Crystal record: SrMg2N2 (P4mm)

The formula and the starting structure were drawn at random, so another structure may well be more stable.

The geometry is from PBEsol (VASP, 520 eV cutoff) under symmetry constraints. Single-point runs followed with G0W0@PBE (ABINIT) and TPSS (Quantum ESPRESSO). Values from the machine-learned potential SevenNet-l3i5 follow a separate relaxation.

Computing times, on virtual CPUs of a shared Intel Xeon server
Method | k-points | One run
PBEsol (VASP) | 7×7×5 | not given
TPSS (Quantum ESPRESSO) | 7×7×5 | 4.1 min on 1 CPU
B3LYP (Quantum ESPRESSO) | 4×4×3 | 2.5 min on 8 CPUs
G0W0@PBE (ABINIT) | 3×3×2 | not given
SevenNet-l3i5 | n/a | under 1 s on 1 CPU
One run is the wall time to compute the 5-atom cell from scratch, at fixed geometry with those k-points, plus any analysis of its bands, orbitals and charges, which differs between methods.

The G0W0@PBE gap is rough, as its k-mesh is coarse.

The crystal is tetragonal (P4mm). Its primitive cell in extended XYZ format, in Å:
5
Lattice="3.7751 0 0 0 0 -3.7751 0 5.686 0" pbc="T T T"
N 1.888 4.062 -1.888
N 0 0.322 0
Mg 1.888 4.835 0
Mg 0 4.835 -1.888
Sr 1.888 1.65 -1.888

Mg has 4 N at 2.04 to 2.22 Å.

At 0 K, PBEsol finds no imaginary vibration at the zone centre.

Property | Method and value
Band gap (eV) | PBEsol gives 1.16, G0W0@PBE gives 1.89, TPSS gives 1.30
Formation energy (eV/atom) | PBEsol gives −0.716, SevenNet-l3i5 gives −0.622
Volume per atom (Å³) | PBEsol gives 16.21, SevenNet-l3i5 gives 16.86
Mean static permittivity | PBEsol gives 23.3
Bulk modulus (GPa) | PBEsol gives 77, SevenNet-l3i5 gives 68
Harmonic-mean electron mass (m_e) | PBEsol gives 0.223, TPSS gives 0.236
Mean electronic permittivity | PBEsol gives 5.73

In PBEsol the gap is indirect; the valence edge is mainly N p; the conduction edge is mainly N s and Mg s. The hybrid B3LYP in the program Quantum ESPRESSO disagrees on the band gap, giving 2.65 eV.

A sample of this composition has been made, with a cell that fits P-3m1 (quoted by Murtaza et al., 2018).